Relaxed structures: Cs3CdBr5

In Cs3CdBr5, one Cd atom in 4 was replaced by Al, Zn or Ga. All runs used one cell of 36 atoms, in which the atoms and the lattice relaxed.

Cs3CdBr5 (I4/mcm), relaxed in HSE06 (our DFT code):
{"group": "I4/mcm", "cell": {"a": 9.781, "c": 16.114}, "sites": [["Br", "4c", 0, 0, 0], ["Br", "16l", 0.1482, 0.3518, 0.3491], ["Cd", "4b", 0, 0.5, 0.25], ["Cs", "4a", 0, 0, 0.25], ["Cs", "8h", 0.1609, 0.3391, 0]]}

Cs3CdBr5 (I4/mcm), relaxed in HISS (our DFT code):
{"group": "I4/mcm", "cell": {"a": 9.673, "c": 15.965}, "sites": [["Br", "4c", 0, 0, 0], ["Br", "16l", 0.1492, 0.3508, 0.3493], ["Cd", "4b", 0, 0.5, 0.25], ["Cs", "4a", 0, 0, 0.25], ["Cs", "8h", 0.1596, 0.3404, 0]]}

Cs3CdBr5 (I4/mcm), relaxed in WC (SIESTA):
{"group": "I4/mcm", "cell": {"a": 9.285, "c": 15.462}, "sites": [["Br", "4c", 0, 0, 0], ["Br", "16l", 0.1569, 0.3431, 0.35], ["Cd", "4b", 0, 0.5, 0.25], ["Cs", "4a", 0, 0, 0.25], ["Cs", "8h", 0.1514, 0.3486, 0]]}

Al substituting for Cd in Cs3CdBr5 (I4/mcm), 1 in 4, spin-polarized, relaxed in HSE06 (our DFT code):
{"group": "P-42m", "cell": {"a": 9.731, "c": 16.504}, "sites": [["Al", "1c", 0, 0, 0.5], ["Br", "4m", 0, 0.5, 0.2765], ["Br", "4n", 0.1344, 0.1344, 0.4166], ["Br", "4n", 0.159, 0.159, 0.1151], ["Br", "4n", 0.3488, 0.3488, 0.5945], ["Br", "4n", 0.3532, 0.3532, 0.9004], ["Cd", "1a", 0, 0, 0], ["Cd", "1b", 0.5, 0.5, 0.5], ["Cd", "1d", 0.5, 0.5, 0], ["Cs", "2e", 0, 0.5, 0], ["Cs", "2f", 0, 0.5, 0.5], ["Cs", "4n", 0.1619, 0.1619, 0.7587], ["Cs", "4n", 0.3427, 0.3427, 0.2556]]}

Al substituting for Cd in Cs3CdBr5 (I4/mcm), 1 in 4, spin-polarized, relaxed in PBEsol (our DFT code):
{"group": "P-42m", "cell": {"a": 9.455, "c": 15.931}, "sites": [["Al", "1c", 0, 0, 0.5], ["Br", "4m", 0, 0.5, 0.2706], ["Br", "4n", 0.1387, 0.1387, 0.4127], ["Br", "4n", 0.1597, 0.1597, 0.1075], ["Br", "4n", 0.3437, 0.3437, 0.5963], ["Br", "4n", 0.3489, 0.3489, 0.898], ["Cd", "1a", 0, 0, 0], ["Cd", "1b", 0.5, 0.5, 0.5], ["Cd", "1d", 0.5, 0.5, 0], ["Cs", "2e", 0, 0.5, 0], ["Cs", "2f", 0, 0.5, 0.5], ["Cs", "4n", 0.1576, 0.1576, 0.7567], ["Cs", "4n", 0.3457, 0.3457, 0.2541]]}

Al substituting for Cd in Cs3CdBr5 (I4/mcm), 1 in 4, spin-polarized, relaxed in r2SCAN (our DFT code):
{"group": "P-42m", "cell": {"a": 9.591, "c": 16.265}, "sites": [["Al", "1c", 0, 0, 0.5], ["Br", "4m", 0, 0.5, 0.2739], ["Br", "4n", 0.1363, 0.1363, 0.4147], ["Br", "4n", 0.1643, 0.1643, 0.1117], ["Br", "4n", 0.3447, 0.3447, 0.5939], ["Br", "4n", 0.3512, 0.3512, 0.8989], ["Cd", "1a", 0, 0, 0], ["Cd", "1b", 0.5, 0.5, 0.5], ["Cd", "1d", 0.5, 0.5, 0], ["Cs", "2e", 0, 0.5, 0], ["Cs", "2f", 0, 0.5, 0.5], ["Cs", "4n", 0.1571, 0.1571, 0.7589], ["Cs", "4n", 0.3467, 0.3467, 0.2566]]}

Al substituting for Cd in Cs3CdBr5 (I4/mcm), 1 in 4, spin-polarized, relaxed in HISS (our DFT code):
{"group": "P-42m", "cell": {"a": 9.609, "c": 16.412}, "sites": [["Al", "1c", 0, 0, 0.5], ["Br", "4m", 0, 0.5, 0.2776], ["Br", "4n", 0.1354, 0.1354, 0.4164], ["Br", "4n", 0.1607, 0.1607, 0.1153], ["Br", "4n", 0.3475, 0.3475, 0.5943], ["Br", "4n", 0.3524, 0.3524, 0.9002], ["Cd", "1a", 0, 0, 0], ["Cd", "1b", 0.5, 0.5, 0.5], ["Cd", "1d", 0.5, 0.5, 0], ["Cs", "2e", 0, 0.5, 0], ["Cs", "2f", 0, 0.5, 0.5], ["Cs", "4n", 0.1606, 0.1606, 0.7583], ["Cs", "4n", 0.3444, 0.3444, 0.2565]]}

Al substituting for Cd in Cs3CdBr5 (I4/mcm), 1 in 4, spin-polarized, relaxed in WC (SIESTA):
{"group": "P-42m", "cell": {"a": 9.264, "c": 15.615}, "sites": [["Al", "1c", 0, 0, 0.5], ["Br", "4m", 0, 0.5, 0.2689], ["Br", "4n", 0.143, 0.143, 0.4098], ["Br", "4n", 0.1673, 0.1673, 0.1054], ["Br", "4n", 0.338, 0.338, 0.5958], ["Br", "4n", 0.3458, 0.3458, 0.8969], ["Cd", "1a", 0, 0, 0], ["Cd", "1b", 0.5, 0.5, 0.5], ["Cd", "1d", 0.5, 0.5, 0], ["Cs", "2e", 0, 0.5, 0], ["Cs", "2f", 0, 0.5, 0.5], ["Cs", "4n", 0.1521, 0.1521, 0.7576], ["Cs", "4n", 0.3501, 0.3501, 0.2555]]}

Zn substituting for Cd in Cs3CdBr5 (I4/mcm), 1 in 4, relaxed in HSE06 (our DFT code):
{"group": "P-42m", "cell": {"a": 9.796, "c": 15.924}, "sites": [["Br", "4m", 0, 0.5, 0.2531], ["Br", "4n", 0.1399, 0.1399, 0.4086], ["Br", "4n", 0.1483, 0.1483, 0.0999], ["Br", "4n", 0.3519, 0.3519, 0.5995], ["Br", "4n", 0.3523, 0.3523, 0.8994], ["Cd", "1a", 0, 0, 0], ["Cd", "1b", 0.5, 0.5, 0.5], ["Cd", "1d", 0.5, 0.5, 0], ["Cs", "2e", 0, 0.5, 0], ["Cs", "2f", 0, 0.5, 0.5], ["Cs", "4n", 0.1601, 0.1601, 0.7476], ["Cs", "4n", 0.3367, 0.3367, 0.2538], ["Zn", "1c", 0, 0, 0.5]]}

Zn substituting for Cd in Cs3CdBr5 (I4/mcm), 1 in 4, relaxed in PBEsol (our DFT code):
{"group": "P-42m", "cell": {"a": 9.486, "c": 15.567}, "sites": [["Br", "4m", 0, 0.5, 0.2528], ["Br", "4n", 0.1435, 0.1435, 0.4078], ["Br", "4n", 0.1528, 0.1528, 0.1003], ["Br", "4n", 0.3474, 0.3474, 0.6], ["Br", "4n", 0.3485, 0.3485, 0.8981], ["Cd", "1a", 0, 0, 0], ["Cd", "1b", 0.5, 0.5, 0.5], ["Cd", "1d", 0.5, 0.5, 0], ["Cs", "2e", 0, 0.5, 0], ["Cs", "2f", 0, 0.5, 0.5], ["Cs", "4n", 0.1554, 0.1554, 0.7481], ["Cs", "4n", 0.3411, 0.3411, 0.2542], ["Zn", "1c", 0, 0, 0.5]]}

Zn substituting for Cd in Cs3CdBr5 (I4/mcm), 1 in 4, relaxed in r2SCAN (our DFT code):
{"group": "P-42m", "cell": {"a": 9.643, "c": 15.806}, "sites": [["Br", "4m", 0, 0.5, 0.2527], ["Br", "4n", 0.1421, 0.1421, 0.4088], ["Br", "4n", 0.1516, 0.1516, 0.0995], ["Br", "4n", 0.3485, 0.3485, 0.599], ["Br", "4n", 0.3496, 0.3496, 0.899], ["Cd", "1a", 0, 0, 0], ["Cd", "1b", 0.5, 0.5, 0.5], ["Cd", "1d", 0.5, 0.5, 0], ["Cs", "2e", 0, 0.5, 0], ["Cs", "2f", 0, 0.5, 0.5], ["Cs", "4n", 0.1558, 0.1558, 0.748], ["Cs", "4n", 0.3406, 0.3406, 0.2541], ["Zn", "1c", 0, 0, 0.5]]}

Zn substituting for Cd in Cs3CdBr5 (I4/mcm), 1 in 4, relaxed in HISS (our DFT code):
{"group": "P-42m", "cell": {"a": 9.688, "c": 15.768}, "sites": [["Br", "4m", 0, 0.5, 0.2531], ["Br", "4n", 0.1407, 0.1407, 0.4084], ["Br", "4n", 0.1493, 0.1493, 0.1001], ["Br", "4n", 0.3509, 0.3509, 0.5997], ["Br", "4n", 0.3514, 0.3514, 0.899], ["Cd", "1a", 0, 0, 0], ["Cd", "1b", 0.5, 0.5, 0.5], ["Cd", "1d", 0.5, 0.5, 0], ["Cs", "2e", 0, 0.5, 0], ["Cs", "2f", 0, 0.5, 0.5], ["Cs", "4n", 0.1587, 0.1587, 0.7477], ["Cs", "4n", 0.3379, 0.3379, 0.254], ["Zn", "1c", 0, 0, 0.5]]}

Zn substituting for Cd in Cs3CdBr5 (I4/mcm), 1 in 4, relaxed in WC (SIESTA):
{"group": "P-42m", "cell": {"a": 9.315, "c": 15.257}, "sites": [["Br", "4m", 0, 0.5, 0.2525], ["Br", "4n", 0.1475, 0.1475, 0.4078], ["Br", "4n", 0.1573, 0.1573, 0.1001], ["Br", "4n", 0.343, 0.343, 0.5999], ["Br", "4n", 0.3447, 0.3447, 0.8974], ["Cd", "1a", 0, 0, 0], ["Cd", "1b", 0.5, 0.5, 0.5], ["Cd", "1d", 0.5, 0.5, 0], ["Cs", "2e", 0, 0.5, 0], ["Cs", "2f", 0, 0.5, 0.5], ["Cs", "4n", 0.1507, 0.1507, 0.7484], ["Cs", "4n", 0.3455, 0.3455, 0.2544], ["Zn", "1c", 0, 0, 0.5]]}

Ga substituting for Cd in Cs3CdBr5 (I4/mcm), 1 in 4, spin-polarized, relaxed in HSE06 (our DFT code):
{"group": "P-42m", "cell": {"a": 9.787, "c": 16.095}, "sites": [["Br", "4m", 0, 0.5, 0.2504], ["Br", "4n", 0.1469, 0.1469, 0.4016], ["Br", "4n", 0.1481, 0.1481, 0.0992], ["Br", "4n", 0.3517, 0.3517, 0.901], ["Br", "4n", 0.3519, 0.3519, 0.5991], ["Cd", "1a", 0, 0, 0], ["Cd", "1b", 0.5, 0.5, 0.5], ["Cd", "1d", 0.5, 0.5, 0], ["Cs", "2e", 0, 0.5, 0], ["Cs", "2f", 0, 0.5, 0.5], ["Cs", "4n", 0.1611, 0.1611, 0.7498], ["Cs", "4n", 0.3391, 0.3391, 0.2501], ["Ga", "1c", 0, 0, 0.5]]}

Ga substituting for Cd in Cs3CdBr5 (I4/mcm), 1 in 4, spin-polarized, relaxed in PBEsol (our DFT code):
{"group": "P-42m", "cell": {"a": 9.477, "c": 15.741}, "sites": [["Br", "4m", 0, 0.5, 0.2507], ["Br", "4n", 0.1511, 0.1511, 0.4008], ["Br", "4n", 0.1523, 0.1523, 0.1001], ["Br", "4n", 0.3475, 0.3475, 0.9002], ["Br", "4n", 0.3476, 0.3476, 0.5998], ["Cd", "1a", 0, 0, 0], ["Cd", "1b", 0.5, 0.5, 0.5], ["Cd", "1d", 0.5, 0.5, 0], ["Cs", "2e", 0, 0.5, 0], ["Cs", "2f", 0, 0.5, 0.5], ["Cs", "4n", 0.1563, 0.1563, 0.7499], ["Cs", "4n", 0.3439, 0.3439, 0.2502], ["Ga", "1c", 0, 0, 0.5]]}

Ga substituting for Cd in Cs3CdBr5 (I4/mcm), 1 in 4, spin-polarized, relaxed in r2SCAN (our DFT code):
{"group": "P-42m", "cell": {"a": 9.631, "c": 15.982}, "sites": [["Br", "4m", 0, 0.5, 0.2505], ["Br", "4n", 0.15, 0.15, 0.4021], ["Br", "4n", 0.1512, 0.1512, 0.0991], ["Br", "4n", 0.3486, 0.3486, 0.9011], ["Br", "4n", 0.3487, 0.3487, 0.599], ["Cd", "1a", 0, 0, 0], ["Cd", "1b", 0.5, 0.5, 0.5], ["Cd", "1d", 0.5, 0.5, 0], ["Cs", "2e", 0, 0.5, 0], ["Cs", "2f", 0, 0.5, 0.5], ["Cs", "4n", 0.1566, 0.1566, 0.7497], ["Cs", "4n", 0.3434, 0.3434, 0.2502], ["Ga", "1c", 0, 0, 0.5]]}

Ga substituting for Cd in Cs3CdBr5 (I4/mcm), 1 in 4, spin-polarized, relaxed in HISS (our DFT code):
{"group": "P-42m", "cell": {"a": 9.68, "c": 15.94}, "sites": [["Br", "4m", 0, 0.5, 0.2505], ["Br", "4n", 0.1478, 0.1478, 0.4014], ["Br", "4n", 0.149, 0.149, 0.0995], ["Br", "4n", 0.3508, 0.3508, 0.9007], ["Br", "4n", 0.3509, 0.3509, 0.5994], ["Cd", "1a", 0, 0, 0], ["Cd", "1b", 0.5, 0.5, 0.5], ["Cd", "1d", 0.5, 0.5, 0], ["Cs", "2e", 0, 0.5, 0], ["Cs", "2f", 0, 0.5, 0.5], ["Cs", "4n", 0.1597, 0.1597, 0.7496], ["Cs", "4n", 0.3405, 0.3405, 0.2501], ["Ga", "1c", 0, 0, 0.5]]}

Ga substituting for Cd in Cs3CdBr5 (I4/mcm), 1 in 4, spin-polarized, relaxed in WC (SIESTA):
{"group": "P-42m", "cell": {"a": 9.291, "c": 15.495}, "sites": [["Br", "4m", 0, 0.5, 0.2497], ["Br", "4n", 0.1563, 0.1563, 0.3996], ["Br", "4n", 0.1568, 0.1568, 0.0999], ["Br", "4n", 0.3431, 0.3431, 0.9004], ["Br", "4n", 0.3433, 0.3433, 0.6001], ["Cd", "1a", 0, 0, 0], ["Cd", "1b", 0.5, 0.5, 0.5], ["Cd", "1d", 0.5, 0.5, 0], ["Cs", "2e", 0, 0.5, 0], ["Cs", "2f", 0, 0.5, 0.5], ["Cs", "4n", 0.152, 0.152, 0.7511], ["Cs", "4n", 0.3488, 0.3488, 0.2497], ["Ga", "1c", 0, 0, 0.5]]}
